Relaxed structures: Ca3Zn11

In Ca3Zn11, a fraction x of the Ca atoms was replaced by Ba. Every composition used one cell of 14 atoms with 3 of these sites, and the atoms and the lattice relaxed.

Ca3Zn11 (Immm), relaxed in SG4 (VASP):
{"group": "Immm", "cell": {"a": 4.332, "b": 8.918, "c": 12.893}, "sites": [["Ca", "2a", 0, 0, 0], ["Ca", "4i", 0, 0, 0.297], ["Zn", "2d", 0, 0.5, 0], ["Zn", "4h", 0, 0.1894, 0.5], ["Zn", "8l", 0, 0.2854, 0.131], ["Zn", "8l", 0, 0.3557, 0.3351]]}

Ca3Zn11 (Immm), relaxed in r2SCAN (our DFT code):
{"group": "Immm", "cell": {"a": 4.343, "b": 8.961, "c": 12.971}, "sites": [["Ca", "2a", 0, 0, 0], ["Ca", "4i", 0, 0, 0.2974], ["Zn", "2d", 0, 0.5, 0], ["Zn", "4h", 0, 0.1918, 0.5], ["Zn", "8l", 0, 0.2847, 0.1304], ["Zn", "8l", 0, 0.3558, 0.3355]]}

Ca3Zn11 (Immm), relaxed in HSE06 (our DFT code):
{"group": "Immm", "cell": {"a": 4.425, "b": 9.086, "c": 13.207}, "sites": [["Ca", "2a", 0, 0, 0], ["Ca", "4i", 0, 0, 0.2968], ["Zn", "2d", 0, 0.5, 0], ["Zn", "4h", 0, 0.1894, 0.5], ["Zn", "8l", 0, 0.2854, 0.1308], ["Zn", "8l", 0, 0.3556, 0.3357]]}

Ca3Zn11 (Immm), relaxed in vdW-DF-cx (SIESTA):
{"group": "Immm", "cell": {"a": 4.328, "b": 9.006, "c": 12.816}, "sites": [["Ca", "2a", 0, 0, 0], ["Ca", "4i", 0, 0, 0.2987], ["Zn", "2d", 0, 0.5, 0], ["Zn", "4h", 0, 0.1945, 0.5], ["Zn", "8l", 0, 0.2833, 0.1278], ["Zn", "8l", 0, 0.3557, 0.3324]]}

BaCa2Zn11 (Immm), relaxed in SG4 (VASP):
{"group": "Immm", "cell": {"a": 4.434, "b": 8.809, "c": 13.286}, "sites": [["Ba", "2a", 0, 0, 0], ["Ca", "4i", 0, 0, 0.2961], ["Zn", "2d", 0, 0.5, 0], ["Zn", "4h", 0, 0.1758, 0.5], ["Zn", "8l", 0, 0.2965, 0.1361], ["Zn", "8l", 0, 0.349, 0.3316]]}

BaCa2Zn11 (Immm), relaxed in HSE06 (our DFT code):
{"group": "Immm", "cell": {"a": 4.536, "b": 8.982, "c": 13.634}, "sites": [["Ba", "2a", 0, 0, 0], ["Ca", "4i", 0, 0, 0.2963], ["Zn", "2d", 0, 0.5, 0], ["Zn", "4h", 0, 0.175, 0.5], ["Zn", "8l", 0, 0.2975, 0.1362], ["Zn", "8l", 0, 0.3486, 0.3314]]}

BaCa2Zn11 (Immm), relaxed in vdW-DF-cx (SIESTA):
{"group": "Immm", "cell": {"a": 4.417, "b": 8.89, "c": 13.269}, "sites": [["Ba", "2a", 0, 0, 0], ["Ca", "4i", 0, 0, 0.2962], ["Zn", "2d", 0, 0.5, 0], ["Zn", "4h", 0, 0.176, 0.5], ["Zn", "8l", 0, 0.2947, 0.1336], ["Zn", "8l", 0, 0.3473, 0.3299]]}

Ba2CaZn11 (Immm), relaxed in r2SCAN (our DFT code):
{"group": "Immm", "cell": {"a": 4.367, "b": 9.221, "c": 15.195}, "sites": [["Ba", "4i", 0, 0, 0.278], ["Ca", "2a", 0, 0, 0], ["Zn", "2d", 0, 0.5, 0], ["Zn", "4h", 0, 0.1543, 0.5], ["Zn", "8l", 0, 0.2806, 0.1023], ["Zn", "8l", 0, 0.3596, 0.3817]]}

Ba3Zn11 (Immm), relaxed in SG4 (VASP):
{"group": "Immm", "cell": {"a": 4.554, "b": 9.385, "c": 13.635}, "sites": [["Ba", "2a", 0, 0, 0], ["Ba", "4i", 0, 0, 0.2926], ["Zn", "2d", 0, 0.5, 0], ["Zn", "4h", 0, 0.1818, 0.5], ["Zn", "8l", 0, 0.2918, 0.1265], ["Zn", "8l", 0, 0.348, 0.3409]]}

Ba3Zn11 (Immm), relaxed in HSE06 (our DFT code):
{"group": "Immm", "cell": {"a": 4.63, "b": 9.61, "c": 14.294}, "sites": [["Ba", "2a", 0, 0, 0], ["Ba", "4i", 0, 0, 0.2913], ["Zn", "2d", 0, 0.5, 0], ["Zn", "4h", 0, 0.1738, 0.5], ["Zn", "8l", 0, 0.2915, 0.1222], ["Zn", "8l", 0, 0.3484, 0.3462]]}
